Relaxed structures: MnPtCu2

Films of MnPtCu2 with (100) faces were cut to different thicknesses. Each has the bulk's composition, and bare surfaces. Indices refer to the conventional cell of the ordered crystal (I4/mmm). On the tetragonal axes of the simpler crystal in which Mn and Pt aren't told apart, (100) is of the type {110}. The in-plane lattice was held at the bulk's, and all atoms relaxed.

MnPtCu2 (I4/mmm), spin-polarized, relaxed in PBEsol:
{"group": "I4/mmm", "cell": {"a": 3.692, "c": 7.514}, "sites": [["Cu", "4d", 0, 0.5, 0.25], ["Mn", "2a", 0, 0, 0], ["Pt", "2b", 0, 0, 0.5]]}

The (100) surface of MnPtCu2 (I4/mmm), 3.7 Å film, spin-polarized, relaxed in r2SCAN:
8
Lattice="7.5755 0 0 0 3.7383 0 0 0 14.8446" pbc="T T F"
Mn 3.788 1.869 6.298
Cu 1.735 0 6.574
Cu 5.841 0 6.574
Pt 0 1.869 6.779
Pt 3.788 0 8.065
Cu 2.053 1.869 8.271
Cu 5.522 1.869 8.271
Mn 0 0 8.547

The (100) surface of MnPtCu2 (I4/mmm), 3.7 Å film, spin-polarized, relaxed in PBEsol:
8
Lattice="7.5143 0 0 0 3.6921 0 0 0 14.8446" pbc="T T F"
Mn 3.757 1.846 6.415
Cu 1.774 0 6.558
Cu 5.74 0 6.558
Pt 0 1.846 6.691
Pt 3.757 0 8.153
Cu 1.983 1.846 8.287
Cu 5.531 1.846 8.287
Mn 0 0 8.43

The (100) surface of MnPtCu2 (I4/mmm), 5.5 Å film, spin-polarized, relaxed in r2SCAN:
12
Lattice="7.5755 0 0 0 3.7383 0 0 0 16.6893" pbc="T T F"
Pt 0 1.869 6.505
Mn 3.788 1.869 6.469
Cu 1.847 0 6.576
Cu 5.729 0 6.576
Mn 0 0 8.345
Pt 3.788 0 8.345
Cu 1.898 1.869 8.345
Cu 5.678 1.869 8.345
Cu 1.847 0 10.114
Cu 5.729 0 10.114
Pt 0 1.869 10.185
Mn 3.788 1.869 10.221

The (100) surface of MnPtCu2 (I4/mmm), 5.5 Å film, spin-polarized, relaxed in PBEsol:
12
Lattice="7.5143 0 0 0 3.6921 0 0 0 16.6893" pbc="T T F"
Pt 0 1.846 6.535
Mn 3.757 1.846 6.499
Cu 1.845 0 6.584
Cu 5.67 0 6.584
Mn 0 0 8.345
Pt 3.757 0 8.345
Cu 1.886 1.846 8.345
Cu 5.628 1.846 8.345
Cu 1.845 0 10.105
Cu 5.67 0 10.105
Pt 0 1.846 10.154
Mn 3.757 1.846 10.19

The (100) surface of MnPtCu2 (I4/mmm), 7.4 Å film, spin-polarized, relaxed in r2SCAN:
16
Lattice="7.5755 0 0 0 3.7383 0 0 0 18.5339" pbc="T T F"
Mn 3.788 1.869 6.429
Pt 0 1.869 6.529
Cu 1.814 0 6.567
Cu 5.761 0 6.567
Pt 3.788 0 8.236
Mn 0 0 8.371
Cu 1.887 1.869 8.357
Cu 5.688 1.869 8.357
Cu 1.901 0 10.177
Cu 5.675 0 10.177
Mn 3.788 1.869 10.163
Pt 0 1.869 10.298
Pt 3.788 0 12.005
Cu 1.974 1.869 11.967
Cu 5.602 1.869 11.967
Mn 0 0 12.105

The (100) surface of MnPtCu2 (I4/mmm), 7.4 Å film, spin-polarized, relaxed in PBEsol:
16
Lattice="7.5143 0 0 0 3.6921 0 0 0 18.5339" pbc="T T F"
Pt 0 1.846 6.543
Mn 3.757 1.846 6.491
Cu 1.82 0 6.58
Cu 5.694 0 6.58
Mn 0 0 8.345
Pt 3.757 0 8.275
Cu 1.876 1.846 8.368
Cu 5.638 1.846 8.368
Cu 1.881 0 10.166
Cu 5.633 0 10.166
Mn 3.757 1.846 10.188
Pt 0 1.846 10.259
Mn 0 0 12.043
Pt 3.757 0 11.991
Cu 1.937 1.846 11.954
Cu 5.577 1.846 11.954
